Trigonal NdMo6Te8 from first principles

NdMo6Te8 was modelled from NdMo6Se8 (R-3) by replacing Se by Te.

Method
VASP relaxed the cell in PBEsol, with PBE PAW potentials (Mo_sv, Te, Nd), a 500 eV cutoff, Gaussian smearing of 0.1 eV. A copy was also relaxed with the machine-learned potential PET-OMat-S.

Computing times, on virtual CPUs of a shared server
Method | k-points | One run
PBEsol (VASP) | 5×5×5 | 11 min on 16 CPUs
PET-OMat-S | n/a | under 1 s on 1 CPU
One run is the wall time to compute the 15-atom cell from scratch, at fixed geometry with those k-points, plus any analysis of its bands, orbitals and charges, which differs between methods.

The density of states is a broadened average over interpolated bands, and can be 20% or more from the value at the Fermi level itself. PBEsol: Without U the 4f levels lie too near the Fermi level. The spins were started parallel, and another order may lie lower.

Properties
Property | PBEsol | PET-OMat-S
Formation energy (eV/atom) | −0.422 | −0.400
Spin moment per atom (μB) | 0.23 | n/a
Volume per atom (Å³) | 24.00 | 25.36
Bulk modulus (GPa) | n/a | 57
Density of states within 0.4 eV of E_F (states/eV per atom) | 0.66 | n/a

It has no band gap in PBEsol, and the states at the Fermi level are mainly Nd f and Mo d.

Stability
At 0 K, PET-OMat-S finds no imaginary vibration at the zone centre.

Structure
The crystal is trigonal (R-3). Its primitive cell in POSCAR format:
NdMo6Te8
1.0
4.9563 2.8615 4.2301
-4.9563 2.8615 4.2301
0 -5.723 4.2301
Te Mo Nd
8 6 1
Direct
0.76 0.76 0.76
0.24 0.24 0.24
0.6165 0.8889 0.2416
0.2416 0.6165 0.8889
0.8889 0.2416 0.6165
0.3835 0.1111 0.7584
0.7584 0.3835 0.1111
0.1111 0.7584 0.3835
0.5752 0.4386 0.752
0.752 0.5752 0.4386
0.4386 0.752 0.5752
0.4248 0.5614 0.248
0.248 0.4248 0.5614
0.5614 0.248 0.4248
0 0 0